Relaxed structures from a DFT study of SiGe (F-43m) with N on 0.926% of the Si sites (2.2×10²⁰ cm⁻³); ordered alloy, periodic array of neutral dopants, at the undoped r2SCAN lattice

They can include metastable forms, forms that only their symmetry keeps from distorting, and reference structures, such as a clean host or a free molecule. Many lattices were held, and may come from another functional.

A doped cell (108 Ge, 1 N and 107 Si atoms), relaxed in r2SCAN on the undoped crystal's lattice:
216
Lattice="16.6404 0 0 0 16.6404 0 0 0 16.6404" pbc="T T T"
Ge 0 0 0
Ge 5.552 0.004 0.004
Ge 11.099 0.04 0.04
Ge 2.772 2.774 0.002
Ge 8.361 2.779 0.04
Ge 13.869 2.771 0.002
Ge 5.548 5.546 0.002
Ge 11.091 5.549 0.002
Ge 16.6 5.541 0.04
Ge 2.769 8.316 0.004
Ge 8.32 8.321 0
Ge 13.862 8.28 0.04
Ge 5.546 11.094 0.002
Ge 11.095 11.092 0.002
Ge 16.637 11.089 0.004
Ge 2.774 13.867 0.002
Ge 8.324 13.872 0.004
Ge 13.866 13.868 0.002
Si 1.387 1.386 1.386
Si 6.945 1.392 1.392
Si 12.492 1.447 1.447
Si 15.193 4.149 1.447
Si 4.16 4.16 1.389
Si 9.768 4.171 1.447
Si 1.376 6.928 1.392
Si 6.933 6.934 1.386
Si 12.469 6.873 1.447
Si 4.159 9.705 1.389
Si 9.706 9.707 1.386
Si 15.248 9.696 1.392
Si 1.385 12.479 1.389
Si 6.935 12.482 1.389
Si 12.48 12.48 1.389
Si 4.162 15.255 1.389
Si 9.713 15.265 1.392
Si 15.254 15.254 1.386
Ge 2.772 0.002 2.774
Ge 8.361 0.04 2.779
Ge 13.869 0.002 2.771
Ge 5.549 2.775 2.775
Ge 16.639 2.771 2.771
Ge 2.771 5.546 2.775
Ge 8.322 5.549 2.771
Ge 5.548 8.318 2.774
Ge 11.091 8.319 2.771
Ge 16.6 8.28 2.779
Ge 2.764 11.084 2.776
Ge 8.322 11.092 2.774
Ge 13.866 11.091 2.775
Ge 5.556 13.876 2.776
Ge 11.095 13.869 2.775
Ge 16.639 13.868 2.774
Ge 11.25 2.93 2.93
Ge 13.71 5.39 2.93
Si 15.193 1.447 4.149
Si 9.768 6.873 4.149
Si 4.16 1.389 4.16
Si 9.768 1.447 4.171
Si 1.382 4.16 4.16
Si 6.938 4.16 4.16
N 12.48 4.16 4.16
Si 4.16 6.931 4.16
Si 15.193 6.873 4.171
Si 1.365 9.685 4.16
Si 6.955 9.685 4.16
Si 12.48 9.702 4.16
Si 4.16 12.48 4.16
Si 9.709 12.48 4.16
Si 15.252 12.48 4.16
Si 1.365 15.275 4.16
Si 6.955 15.275 4.16
Si 12.48 15.259 4.16
Ge 13.71 2.93 5.39
Ge 11.25 5.39 5.39
Ge 5.548 0.002 5.546
Ge 11.091 0.002 5.549
Ge 16.6 0.04 5.541
Ge 2.771 2.775 5.546
Ge 8.322 2.771 5.549
Ge 5.549 5.546 5.546
Ge 16.639 5.549 5.549
Ge 2.772 8.318 5.546
Ge 8.361 8.28 5.541
Ge 13.869 8.319 5.549
Ge 5.556 11.084 5.544
Ge 11.095 11.091 5.546
Ge 16.639 11.092 5.546
Ge 2.764 13.876 5.544
Ge 8.322 13.868 5.546
Ge 13.866 13.869 5.546
Si 1.376 1.392 6.928
Si 6.933 1.386 6.934
Si 12.469 1.447 6.873
Si 9.768 4.149 6.873
Si 4.16 4.16 6.931
Si 15.193 4.171 6.873
Si 1.387 6.934 6.934
Si 6.945 6.928 6.928
Si 12.492 6.873 6.873
Si 4.162 9.705 6.931
Si 9.713 9.696 6.928
Si 15.254 9.707 6.934
Si 1.385 12.482 6.931
Si 6.935 12.479 6.931
Si 12.48 12.48 6.931
Si 4.159 15.255 6.931
Si 9.706 15.254 6.934
Si 15.248 15.265 6.928
Ge 2.769 0.004 8.316
Ge 8.32 0 8.321
Ge 13.862 0.04 8.28
Ge 5.548 2.774 8.318
Ge 11.091 2.771 8.319
Ge 16.6 2.779 8.28
Ge 2.772 5.546 8.318
Ge 8.361 5.541 8.28
Ge 13.869 5.549 8.319
Ge 0 8.321 8.321
Ge 5.552 8.316 8.316
Ge 11.099 8.28 8.28
Ge 2.774 11.094 8.319
Ge 8.324 11.089 8.316
Ge 13.866 11.092 8.318
Ge 5.546 13.867 8.319
Ge 11.095 13.868 8.318
Ge 16.637 13.872 8.316
Si 4.159 1.389 9.705
Si 9.706 1.386 9.707
Si 15.248 1.392 9.696
Si 1.365 4.16 9.685
Si 6.955 4.16 9.685
Si 12.48 4.16 9.702
Si 4.162 6.931 9.705
Si 9.713 6.928 9.696
Si 15.254 6.934 9.707
Si 1.387 9.707 9.707
Si 6.935 9.705 9.705
Si 12.48 9.685 9.685
Si 4.16 12.48 9.706
Si 9.71 12.479 9.705
Si 15.251 12.482 9.705
Si 1.385 15.256 9.705
Si 6.933 15.253 9.707
Si 12.48 15.275 9.685
Ge 5.546 0.002 11.094
Ge 11.095 0.002 11.092
Ge 16.637 0.004 11.089
Ge 2.764 2.776 11.084
Ge 8.322 2.774 11.092
Ge 13.866 2.775 11.091
Ge 5.556 5.544 11.084
Ge 11.095 5.546 11.091
Ge 16.639 5.546 11.092
Ge 2.774 8.319 11.094
Ge 8.324 8.316 11.089
Ge 13.866 8.318 11.092
Ge -0.002 11.094 11.094
Ge 5.548 11.092 11.092
Ge 11.096 11.084 11.084
Ge 2.772 13.868 11.092
Ge 8.322 13.867 11.094
Ge 13.864 13.876 11.084
Si 1.385 1.389 12.479
Si 6.935 1.389 12.482
Si 12.48 1.389 12.48
Si 4.16 4.16 12.48
Si 9.709 4.16 12.48
Si 15.252 4.16 12.48
Si 1.385 6.931 12.482
Si 6.935 6.931 12.479
Si 12.48 6.931 12.48
Si 4.16 9.706 12.48
Si 9.71 9.705 12.479
Si 15.251 9.705 12.482
Si 1.386 12.48 12.48
Si 6.934 12.48 12.48
Si 12.48 12.48 12.48
Si 4.16 15.254 12.48
Si 9.71 15.255 12.482
Si 15.251 15.255 12.479
Ge 2.774 0.002 13.867
Ge 8.324 0.004 13.872
Ge 13.866 0.002 13.868
Ge 5.556 2.776 13.876
Ge 11.095 2.775 13.869
Ge 16.639 2.774 13.868
Ge 2.764 5.544 13.876
Ge 8.322 5.546 13.868
Ge 13.866 5.546 13.869
Ge 5.546 8.319 13.867
Ge 11.095 8.318 13.868
Ge 16.637 8.316 13.872
Ge 2.772 11.092 13.868
Ge 8.322 11.094 13.867
Ge 13.864 11.084 13.876
Ge -0.002 13.867 13.867
Ge 5.548 13.868 13.868
Ge 11.096 13.876 13.876
Si 4.162 1.389 15.255
Si 9.713 1.392 15.265
Si 15.254 1.386 15.254
Si 1.365 4.16 15.275
Si 6.955 4.16 15.275
Si 12.48 4.16 15.259
Si 4.159 6.931 15.255
Si 9.706 6.934 15.254
Si 15.248 6.928 15.265
Si 1.385 9.705 15.256
Si 6.933 9.707 15.253
Si 12.48 9.685 15.275
Si 4.16 12.48 15.254
Si 9.71 12.482 15.255
Si 15.251 12.479 15.255
Si 1.387 15.253 15.253
Si 6.935 15.256 15.256
Si 12.48 15.275 15.275

A doped cell (108 Ge, 1 N and 107 Si atoms, net moment 0.6 μB), relaxed in r2SCAN on the undoped crystal's lattice:
216
Lattice="16.6404 0 0 0 16.6404 0 0 0 16.6404" pbc="T T T"
Ge 0 0 0
Ge 5.552 0.004 0.004
Ge 11.099 0.04 0.04
Ge 2.772 2.774 0.002
Ge 8.361 2.779 0.04
Ge 13.869 2.771 0.002
Ge 5.548 5.546 0.002
Ge 11.091 5.549 0.002
Ge 16.6 5.541 0.04
Ge 2.769 8.316 0.004
Ge 8.32 8.321 0
Ge 13.862 8.28 0.04
Ge 5.546 11.094 0.002
Ge 11.095 11.092 0.002
Ge 16.637 11.089 0.004
Ge 2.774 13.867 0.002
Ge 8.324 13.872 0.004
Ge 13.866 13.868 0.002
Si 1.387 1.386 1.386
Si 6.945 1.392 1.392
Si 12.492 1.447 1.447
Si 15.193 4.149 1.447
Si 4.16 4.16 1.389
Si 9.767 4.171 1.447
Si 1.375 6.928 1.392
Si 6.933 6.934 1.386
Si 12.469 6.873 1.447
Si 4.159 9.705 1.389
Si 9.706 9.707 1.386
Si 15.248 9.696 1.392
Si 1.385 12.479 1.389
Si 6.935 12.482 1.389
Si 12.48 12.48 1.389
Si 4.162 15.256 1.389
Si 9.713 15.265 1.392
Si 15.254 15.254 1.386
Ge 2.772 0.002 2.774
Ge 8.361 0.04 2.779
Ge 13.869 0.002 2.771
Ge 5.549 2.775 2.775
Ge 16.639 2.771 2.771
Ge 2.771 5.545 2.775
Ge 8.322 5.549 2.771
Ge 5.548 8.318 2.774
Ge 11.091 8.319 2.771
Ge 16.6 8.28 2.779
Ge 2.764 11.084 2.776
Ge 8.322 11.092 2.774
Ge 13.866 11.091 2.775
Ge 5.556 13.876 2.776
Ge 11.095 13.869 2.775
Ge 16.639 13.868 2.774
Ge 11.25 2.93 2.93
Ge 13.711 5.39 2.93
Si 15.193 1.447 4.149
Si 9.767 6.873 4.149
Si 4.16 1.389 4.16
Si 9.767 1.447 4.171
Si 1.382 4.16 4.16
Si 6.938 4.16 4.16
N 12.48 4.16 4.16
Si 4.16 6.932 4.16
Si 15.193 6.873 4.171
Si 1.365 9.685 4.16
Si 6.955 9.685 4.16
Si 12.48 9.702 4.16
Si 4.16 12.48 4.16
Si 9.709 12.48 4.16
Si 15.252 12.48 4.16
Si 1.365 15.275 4.16
Si 6.955 15.275 4.16
Si 12.48 15.259 4.16
Ge 13.711 2.93 5.39
Ge 11.25 5.39 5.39
Ge 5.548 0.002 5.546
Ge 11.091 0.002 5.549
Ge 16.6 0.04 5.541
Ge 2.771 2.775 5.545
Ge 8.322 2.771 5.549
Ge 5.549 5.545 5.545
Ge 16.639 5.549 5.549
Ge 2.772 8.318 5.546
Ge 8.361 8.28 5.541
Ge 13.869 8.319 5.549
Ge 5.556 11.084 5.544
Ge 11.095 11.091 5.545
Ge 16.639 11.092 5.546
Ge 2.764 13.876 5.544
Ge 8.322 13.868 5.546
Ge 13.866 13.869 5.545
Si 1.375 1.392 6.928
Si 6.933 1.386 6.934
Si 12.469 1.447 6.873
Si 9.767 4.149 6.873
Si 4.16 4.16 6.932
Si 15.193 4.171 6.873
Si 1.387 6.934 6.934
Si 6.945 6.928 6.928
Si 12.492 6.873 6.873
Si 4.162 9.705 6.931
Si 9.713 9.696 6.928
Si 15.254 9.707 6.934
Si 1.385 12.482 6.931
Si 6.935 12.479 6.931
Si 12.48 12.48 6.932
Si 4.159 15.256 6.931
Si 9.706 15.254 6.934
Si 15.248 15.265 6.928
Ge 2.769 0.004 8.316
Ge 8.32 0 8.321
Ge 13.862 0.04 8.28
Ge 5.548 2.774 8.318
Ge 11.091 2.771 8.319
Ge 16.6 2.779 8.28
Ge 2.772 5.546 8.318
Ge 8.361 5.541 8.28
Ge 13.869 5.549 8.319
Ge 0 8.321 8.321
Ge 5.552 8.316 8.316
Ge 11.099 8.28 8.28
Ge 2.774 11.094 8.319
Ge 8.324 11.089 8.316
Ge 13.866 11.092 8.318
Ge 5.546 13.867 8.319
Ge 11.095 13.868 8.318
Ge 16.637 13.872 8.316
Si 4.159 1.389 9.705
Si 9.706 1.386 9.707
Si 15.248 1.392 9.696
Si 1.365 4.16 9.685
Si 6.955 4.16 9.685
Si 12.48 4.16 9.702
Si 4.162 6.931 9.705
Si 9.713 6.928 9.696
Si 15.254 6.934 9.707
Si 1.387 9.707 9.707
Si 6.935 9.705 9.705
Si 12.48 9.685 9.685
Si 4.16 12.48 9.706
Si 9.71 12.479 9.705
Si 15.251 12.482 9.705
Si 1.385 15.256 9.705
Si 6.933 15.253 9.707
Si 12.48 15.275 9.685
Ge 5.546 0.002 11.094
Ge 11.095 0.002 11.092
Ge 16.637 0.004 11.089
Ge 2.764 2.776 11.084
Ge 8.322 2.774 11.092
Ge 13.866 2.775 11.091
Ge 5.556 5.544 11.084
Ge 11.095 5.545 11.091
Ge 16.639 5.546 11.092
Ge 2.774 8.319 11.094
Ge 8.324 8.316 11.089
Ge 13.866 8.318 11.092
Ge -0.002 11.094 11.094
Ge 5.548 11.092 11.092
Ge 11.096 11.084 11.084
Ge 2.772 13.868 11.092
Ge 8.322 13.867 11.094
Ge 13.864 13.876 11.084
Si 1.385 1.389 12.479
Si 6.935 1.389 12.482
Si 12.48 1.389 12.48
Si 4.16 4.16 12.48
Si 9.709 4.16 12.48
Si 15.252 4.16 12.48
Si 1.385 6.931 12.482
Si 6.935 6.931 12.479
Si 12.48 6.932 12.48
Si 4.16 9.706 12.48
Si 9.71 9.705 12.479
Si 15.251 9.705 12.482
Si 1.386 12.48 12.48
Si 6.934 12.48 12.48
Si 12.48 12.48 12.48
Si 4.16 15.254 12.48
Si 9.71 15.256 12.482
Si 15.251 15.256 12.479
Ge 2.774 0.002 13.867
Ge 8.324 0.004 13.872
Ge 13.866 0.002 13.868
Ge 5.556 2.776 13.876
Ge 11.095 2.775 13.869
Ge 16.639 2.774 13.868
Ge 2.764 5.544 13.876
Ge 8.322 5.546 13.868
Ge 13.866 5.545 13.869
Ge 5.546 8.319 13.867
Ge 11.095 8.318 13.868
Ge 16.637 8.316 13.872
Ge 2.772 11.092 13.868
Ge 8.322 11.094 13.867
Ge 13.864 11.084 13.876
Ge -0.002 13.867 13.867
Ge 5.548 13.868 13.868
Ge 11.096 13.876 13.876
Si 4.162 1.389 15.256
Si 9.713 1.392 15.265
Si 15.254 1.386 15.254
Si 1.365 4.16 15.275
Si 6.955 4.16 15.275
Si 12.48 4.16 15.259
Si 4.159 6.931 15.256
Si 9.706 6.934 15.254
Si 15.248 6.928 15.265
Si 1.385 9.705 15.256
Si 6.933 9.707 15.253
Si 12.48 9.685 15.275
Si 4.16 12.48 15.254
Si 9.71 12.482 15.256
Si 15.251 12.479 15.256
Si 1.387 15.253 15.253
Si 6.935 15.256 15.256
Si 12.48 15.275 15.275
